Relaxed structures from a DFT study of Hf on Si's site in Si2ON2 (Cmc21)

They can include metastable forms and reference structures, such as a clean host or a free molecule. Learned potentials proposed many of the starting structures, and made any amorphous part.

A periodic cell (HfN32O16Si31, charge -1, net moment 1 μB), relaxed in DD-RSH-CAM:
80
Lattice="8.8846 -5.5009 0 -8.8846 -5.5009 0 0 -5.5009 -9.712" pbc="T T T"
Si -2.925 -12.945 -9.699
Si 2.944 -12.912 -9.7
Si -1.583 -10.204 -9.693
Si 1.581 -10.224 -9.702
Si 2.822 -7.469 -9.704
Si -2.81 -7.405 -9.706
O 4.505 -12.57 -9.603
O -4.494 -12.629 -9.534
O 0.001 -9.96 -9.492
N 2.501 -8.997 -8.95
N 2.642 -14.339 -8.857
N -2.015 -11.691 -8.932
N 1.996 -11.701 -8.938
N 6.922 -11.646 -8.933
N -2.456 -8.925 -8.931
N 6.235 -8.947 -8.914
N 1.894 -6.319 -8.918
Si -1.573 -11.851 -7.282
Si 1.585 -11.869 -7.281
Si -2.821 -9.075 -7.259
Si 2.844 -9.104 -7.273
Si 5.963 -9.086 -7.253
Si 1.564 -6.365 -7.283
Si -1.563 -6.3 -7.284
Si -5.94 -9.083 -7.236
O 0.004 -12.148 -7.103
O -4.379 -9.369 -6.962
O 4.403 -9.36 -6.965
O -0.008 -6.586 -6.969
N -2.471 -13.09 -6.503
N 2.482 -13.104 -6.494
N -6.875 -10.357 -6.526
N 1.95 -10.364 -6.524
N -1.924 -10.341 -6.513
N 6.882 -10.329 -6.498
N -2.443 -7.575 -6.509
N 2.448 -7.614 -6.507
Si 1.59 -10.221 -4.854
Si -6.014 -7.482 -4.85
Si -2.86 -7.451 -4.85
Si 2.886 -7.465 -4.867
Si 1.584 -4.732 -4.864
Si -1.554 -10.198 -4.841
Si 6.038 -7.444 -4.841
Si -1.575 -4.706 -4.848
O 0.008 -4.474 -4.662
O 0.02 -9.931 -4.622
O -4.44 -7.214 -4.635
O 4.459 -7.184 -4.643
N -1.962 -11.69 -4.081
N 1.951 -11.748 -4.141
N -6.434 -8.973 -4.091
N 2.511 -8.962 -4.127
N -2.448 -8.941 -4.085
N 6.464 -8.931 -4.074
N -2.003 -6.185 -4.072
N 1.994 -6.22 -4.083
Si 2.914 -9.11 -2.47
Si -7.289 -6.374 -2.476
Si -2.89 -9.1 -2.426
Si -1.596 -6.359 -2.411
Si 1.567 -6.382 -2.422
Si 7.307 -6.315 -2.406
Si -2.815 -3.58 -2.413
Si 2.841 -3.621 -2.428
O -4.469 -9.364 -2.258
O -0.014 -6.615 -2.256
O 0.01 -12.037 -2.204
O 4.491 -9.305 -2.238
N 2.058 -10.399 -1.837
N -6.464 -7.645 -1.667
N -2.526 -7.591 -1.661
N 1.973 -4.889 -1.656
N -2.086 -10.383 -1.648
N 2.445 -7.649 -1.639
N 6.502 -7.616 -1.642
N -1.972 -4.858 -1.643
O -0.369 -8.974 -0.321
Hf 1.243 -10.003 -0.027
Si 7.313 -4.55 0

A periodic cell (HfN32O16Si31, charge -2), relaxed in DD-RSH-CAM:
80
Lattice="8.8846 -5.5009 0 -8.8846 -5.5009 0 0 -5.5009 -9.712" pbc="T T T"
Si 2.909 -12.88 -9.691
Hf 1.129 -15.569 -9.59
O -4.444 -12.631 -9.595
O 4.48 -12.577 -9.579
O 0.002 -9.903 -9.543
N -2.51 -14.412 -8.975
N -1.98 -11.656 -8.984
N 6.967 -11.642 -9.019
N -2.457 -8.89 -8.991
N 2.514 -8.947 -8.972
N 1.986 -11.638 -8.948
N 1.949 -6.303 -8.918
N 2.512 -14.278 -8.841
O 0.078 -5.065 -7.935
Si -1.281 -6.151 -7.383
Si -1.576 -11.785 -7.318
Si 1.593 -11.793 -7.284
Si 6.016 -9.065 -7.309
Si -2.807 -8.958 -7.306
Si 2.865 -9.007 -7.287
Si 1.414 -6.255 -7.291
Si -5.956 -9.032 -7.228
O 0.006 -12.065 -7.121
O -4.375 -9.264 -7.054
O 4.438 -9.306 -7.073
O 0.021 -6.968 -6.751
N -2.465 -13.045 -6.56
N -1.942 -10.274 -6.571
N -2.439 -7.458 -6.603
N 2.471 -13.036 -6.493
N -6.758 -10.341 -6.458
N 1.978 -10.289 -6.532
N 6.866 -10.304 -6.506
N 2.493 -7.523 -6.541
Si -2.844 -7.371 -4.959
Si -1.571 -10.142 -4.903
Si 1.582 -10.145 -4.871
Si -6.007 -7.398 -4.854
Si 2.875 -7.398 -4.901
Si 6.024 -7.413 -4.899
Si -1.57 -4.662 -4.887
Si 1.61 -4.672 -4.863
O 0.003 -9.899 -4.657
O 4.457 -7.153 -4.656
O -4.428 -7.137 -4.669
O 0.019 -4.425 -4.687
N -1.978 -11.649 -4.159
N -2.466 -8.878 -4.162
N 1.968 -11.658 -4.13
N -6.449 -8.882 -4.089
N 2.468 -8.884 -4.117
N 6.445 -8.894 -4.112
N 2.013 -6.153 -4.071
N -1.984 -6.143 -4.106
Si 2.846 -9.063 -2.451
Si -2.901 -9.034 -2.507
Si -7.333 -6.291 -2.471
Si -1.58 -6.303 -2.458
Si 7.262 -6.289 -2.484
Si -2.871 -3.545 -2.458
Si 1.587 -6.309 -2.428
Si 2.827 -3.527 -2.44
O -0.038 -12.042 -2.274
O 4.435 -9.308 -2.26
O -4.479 -9.238 -2.285
O 0.001 -6.552 -2.24
N -2.14 -10.342 -1.759
N 1.927 -10.306 -1.791
N -6.477 -7.558 -1.673
N -2.445 -7.572 -1.696
N 6.427 -7.568 -1.702
N -1.99 -4.81 -1.689
N 1.987 -4.813 -1.668
N 2.436 -7.578 -1.635
Si -1.525 -10.109 -0.121
Si -2.873 -7.426 -0.032
Si -1.583 -4.654 -0.028
Si 1.588 -4.659 -0.004
Si -2.824 -1.87 -0.025
Si 2.858 -1.929 -0.009

A periodic cell (HfN32O16Si31, charge -3, net moment 1 μB), relaxed in DD-RSH-CAM:
80
Lattice="8.8846 -5.5009 0 -8.8846 -5.5009 0 0 -5.5009 -9.712" pbc="T T T"
Si 2.908 -12.884 -9.693
Si 2.851 -7.413 -9.709
Hf 1.088 -15.52 -9.604
O -4.444 -12.628 -9.599
O 4.48 -12.549 -9.609
O -0.004 -9.906 -9.538
N -2.555 -14.441 -8.983
N -1.99 -11.66 -8.979
N 6.941 -11.641 -8.988
N -2.471 -8.893 -8.986
N 2.513 -8.945 -8.972
N 1.999 -11.63 -8.944
N 1.947 -6.301 -8.907
N 2.59 -14.284 -8.849
O 0.077 -5.091 -7.905
Si -1.275 -6.152 -7.38
Si -1.572 -11.795 -7.319
Si 1.594 -11.797 -7.288
Si 6.005 -9.078 -7.319
Si -2.807 -8.961 -7.297
Si 2.858 -9.002 -7.285
Si 1.391 -6.243 -7.302
Si -5.942 -9.034 -7.24
O 0.008 -12.055 -7.103
O -4.365 -9.271 -7.009
O 4.428 -9.306 -7.048
O 0.016 -6.979 -6.72
N -2.465 -13.054 -6.562
N -1.937 -10.281 -6.571
N -2.437 -7.467 -6.592
N 2.474 -13.037 -6.494
N -6.756 -10.334 -6.459
N 1.973 -10.289 -6.535
N 6.856 -10.308 -6.498
N 2.485 -7.52 -6.54
Si -2.841 -7.376 -4.954
Si -1.572 -10.148 -4.902
Si 1.585 -10.147 -4.872
Si -6.005 -7.399 -4.857
Si 2.869 -7.396 -4.907
Si 6.022 -7.417 -4.903
Si -1.573 -4.663 -4.886
Si 1.611 -4.668 -4.869
O 0.003 -9.911 -4.657
O 4.455 -7.158 -4.662
O -4.426 -7.145 -4.666
O 0.017 -4.425 -4.689
N -1.994 -11.649 -4.162
N -2.461 -8.88 -4.16
N 1.988 -11.652 -4.133
N -6.453 -8.879 -4.086
N 2.465 -8.88 -4.123
N 6.448 -8.893 -4.106
N -1.989 -6.141 -4.101
N 2.016 -6.146 -4.073
Si 2.841 -9.057 -2.453
Si -2.895 -9.039 -2.503
Si -7.333 -6.286 -2.473
Si -1.583 -6.304 -2.452
Si 7.273 -6.29 -2.485
Si -2.87 -3.54 -2.45
O -0.032 -12.098 -2.366
Si 1.591 -6.305 -2.429
Si 2.827 -3.52 -2.436
O 4.435 -9.307 -2.269
O -4.478 -9.246 -2.293
O 0.002 -6.532 -2.263
N -2.121 -10.341 -1.769
N 1.915 -10.296 -1.81
N -6.47 -7.551 -1.671
N -2.46 -7.566 -1.701
N 2.462 -7.56 -1.654
N 6.436 -7.566 -1.694
N -1.993 -4.81 -1.683
N 1.982 -4.805 -1.666
Si -1.463 -10.107 -0.127
Si -2.871 -7.446 -0.027
Si -1.592 -4.658 -0.02
Si 1.587 -4.659 0
Si -2.828 -1.855 -0.014

A periodic cell (HfN32O16Si31, charge -4), relaxed in DD-RSH-CAM:
80
Lattice="8.8846 -5.5009 0 -8.8846 -5.5009 0 0 -5.5009 -9.712" pbc="T T T"
Si 2.878 -12.933 -9.699
O 4.46 -12.655 -9.585
O -4.454 -12.612 -9.601
O 0.02 -9.916 -9.519
N -1.997 -11.63 -8.959
N 6.894 -11.601 -8.964
N -2.428 -8.866 -8.961
N 2.531 -8.95 -8.966
N -2.526 -14.384 -8.949
N 2.415 -14.323 -8.872
N 2.003 -11.647 -8.948
N 1.953 -6.312 -8.9
O 0.087 -5.116 -7.931
Si -1.291 -6.126 -7.366
Si 1.597 -11.778 -7.281
Si -1.584 -11.75 -7.291
Si -6.007 -9.035 -7.265
Si 2.866 -8.984 -7.278
Si 6.022 -9.028 -7.283
Si -2.829 -8.936 -7.289
Si 1.373 -6.225 -7.3
O 0.003 -12.014 -7.129
O -4.409 -9.25 -7.113
O 4.442 -9.27 -7.043
O -0.004 -6.979 -6.73
N -2.474 -7.439 -6.574
N -2.447 -13.014 -6.524
N 2.454 -13.036 -6.5
N 1.989 -10.275 -6.534
N 6.866 -10.274 -6.481
N -1.964 -10.245 -6.539
N 2.488 -7.502 -6.536
N -6.765 -10.336 -6.448
Si -1.564 -10.115 -4.86
Si 1.595 -10.134 -4.855
Si -2.878 -7.354 -4.931
Si 2.912 -7.383 -4.905
Si 1.618 -4.668 -4.854
Si -1.573 -4.639 -4.861
Si -6.058 -7.368 -4.837
Si 6.085 -7.345 -4.839
O 0.017 -9.803 -4.676
O -4.464 -7.119 -4.667
O 4.492 -7.11 -4.661
O 0.022 -4.479 -4.688
N -1.928 -11.59 -4.106
N 1.931 -11.63 -4.131
N -6.452 -8.877 -4.09
N 2.524 -8.874 -4.135
N 6.474 -8.858 -4.091
N -2.482 -8.848 -4.136
N -2.018 -6.116 -4.082
N 2.037 -6.149 -4.067
O -0.004 -1.87 -2.928
Si -2.913 -9.053 -2.478
Si 2.898 -9.087 -2.467
Si -7.629 -6.37 -2.449
Si -1.587 -6.291 -2.441
Si 1.599 -6.315 -2.43
Si 7.643 -6.342 -2.407
Si -2.796 -3.475 -2.424
Si 2.792 -3.49 -2.429
O -4.507 -9.174 -2.271
O 4.502 -9.219 -2.252
O 0.003 -6.547 -2.265
N 2.022 -10.352 -1.856
N -2.183 -10.36 -1.748
N -2.444 -7.558 -1.675
N 2.435 -7.591 -1.652
N -1.97 -4.796 -1.666
N 1.994 -4.822 -1.664
N -6.537 -7.554 -1.65
N 6.535 -7.534 -1.647
Si -1.561 -10.107 -0.145
Hf 1.064 -10.183 -0.043
Si -2.881 -7.409 -0.016
Si 1.61 -4.664 -0.001
Si -1.571 -4.633 -0.006
Si 2.842 -1.92 -0.024
Si -2.818 -1.848 -0.021

A periodic cell (HfN32O16Si31, charge +1, net moment 1 μB), relaxed in DD-RSH-CAM:
80
Lattice="8.8846 -5.5009 0 -8.8846 -5.5009 0 0 -5.5009 -9.712" pbc="T T T"
Si -1.571 -10.203 -9.708
O 4.52 -12.528 -9.622
O -4.532 -12.64 -9.549
O -0.002 -9.967 -9.49
O -0.435 -15.018 -9.329
N 1.998 -11.702 -8.954
N 2.47 -8.987 -8.969
N 2.715 -14.33 -8.873
N -2.012 -11.701 -8.939
N 6.905 -11.699 -8.931
N -2.47 -8.95 -8.937
N 6.169 -8.913 -8.929
N 1.884 -6.295 -8.929
Si 1.592 -11.864 -7.292
Si -1.554 -11.839 -7.279
Si -2.818 -9.086 -7.255
Si 2.816 -9.1 -7.296
Si 1.581 -6.352 -7.267
Si -1.57 -6.319 -7.262
Si -5.912 -9.066 -7.229
Si 5.951 -9.07 -7.156
O 0.011 -12.16 -7.125
O 4.399 -9.373 -7.068
O -0.003 -6.551 -7.02
O -4.365 -9.383 -6.943
N -2.464 -13.078 -6.503
N 2.502 -13.089 -6.507
N 1.945 -10.355 -6.538
N -6.87 -10.34 -6.546
N -1.906 -10.339 -6.517
N 6.886 -10.325 -6.51
N -2.443 -7.581 -6.51
N 2.466 -7.605 -6.527
Si 1.591 -10.206 -4.868
Si -6.005 -7.465 -4.859
Si 2.895 -7.451 -4.881
Si -2.863 -7.44 -4.853
Si 1.597 -4.715 -4.876
Si -1.537 -10.182 -4.847
Si 6.043 -7.424 -4.83
Si -1.552 -4.694 -4.849
O 4.468 -7.165 -4.656
O 0.022 -4.451 -4.676
O 0.028 -9.903 -4.614
O -4.434 -7.187 -4.625
N 1.94 -11.738 -4.157
N 2.53 -8.952 -4.15
N -1.949 -11.676 -4.083
N -6.413 -8.963 -4.106
N -2.449 -8.934 -4.09
N 6.466 -8.925 -4.092
N -1.979 -6.18 -4.089
N 1.993 -6.212 -4.102
Si -2.912 -9.075 -2.454
Si 2.936 -9.091 -2.502
Si -7.3 -6.358 -2.502
Si 1.576 -6.377 -2.441
Si -1.566 -6.349 -2.437
Si 7.312 -6.328 -2.424
Si -2.81 -3.588 -2.433
Si 2.831 -3.612 -2.443
O 0.006 -11.986 -2.172
O -4.474 -9.333 -2.22
O 4.501 -9.311 -2.237
O -0.001 -6.654 -2.237
N 2.053 -10.369 -1.863
N -2.094 -10.364 -1.657
N -6.489 -7.632 -1.686
N -2.494 -7.588 -1.664
N 6.51 -7.622 -1.654
N -1.964 -4.864 -1.654
N 1.968 -4.884 -1.673
N 2.445 -7.651 -1.646
Si -2.975 -7.324 -0.054
Hf 1.403 -10.024 -0.024
Si 2.964 -7.386 -0.007
Si 1.571 -4.732 -0.01
Si 7.094 -4.721 -0.009
Si -2.83 -1.965 -0.014
Si 2.777 -1.984 -0.022
